Trigonal Ta2WS4Se2 from first principles

The starting structure is a calculated one from the Alexandria database (agm004562557).

Our DFT code relaxed the cell in r2SCAN+D3(BJ), with our DFT code's soft PAW datasets, plane waves to 500 eV, Gaussian smearing of 0.1 eV. A copy was also relaxed with the hybrid HSE06+D3(BJ) (our DFT code) and rVV10 (our DFT code).

Computing times, on virtual CPUs of a shared AMD EPYC server
Method | k-points | One run
r2SCAN+D3(BJ) (our DFT code) | 10×10×2 | 62 s on 1 CPU
r2SCAN+D3(BJ) (VASP) | 10×10×2 | not given
rVV10 (our DFT code) | 10×10×2 | 33 s on 1 CPU
r2SCAN+rVV10 (VASP) | 10×10×2 | not given
HSEsol (our DFT code) | 6×6×1 | 76 s on 1 CPU
HSE06+D3(BJ) (our DFT code) | 10×10×2 | 89 s on 4 CPUs
One run is the wall time to compute the 9-atom cell from scratch, at fixed geometry with those k-points, plus any analysis of its bands, orbitals and charges, which differs between methods.

A machine-learned potential finds that this structure, once disturbed, distorts and gains at least 13 meV per atom. The formation energy's elemental references include the S8 molecule. HSE06+D3(BJ) (our DFT code): In tests on layered crystals, this functional made a layer's own lattice about 1% too small, and put the layers about 3% too close. HSE06+D3(BJ) tends to make a metal's bands too wide and its moments too large, so a GGA is often nearer to measurement. The density of states is a broadened average over interpolated bands, and can be 20% or more from the value at the Fermi level itself.

The crystal is trigonal (P3m1). Its primitive cell in extended XYZ format, in Å:
9
Lattice="3.3123 0 0 -1.6562 2.8685 0 0 0 19.2719" pbc="T T T"
S 0 0 4.626
S 0 0 7.735
S 0 1.912 1.597
S 0 1.912 17.761
Se 0 1.912 10.833
Se 0 1.912 14.149
Ta 0 0 0.044
Ta 0 1.912 6.177
W 0 0 12.491

Formation energy (eV/atom): r2SCAN+D3(BJ) gives −1.051, HSE06+D3(BJ) gives −1.050, rVV10 gives −0.914
Volume per atom (Å³): r2SCAN+D3(BJ) gives 20.35, HSE06+D3(BJ) gives 19.03, rVV10 gives 20.96
Density of states at E_F (states/eV per atom): r2SCAN+D3(BJ) gives 0.57, HSE06+D3(BJ) gives 0.46, rVV10 gives 0.63

It has no band gap in r2SCAN+D3(BJ), and the states at the Fermi level are mainly Ta d. It has none in HSE06+D3(BJ) either.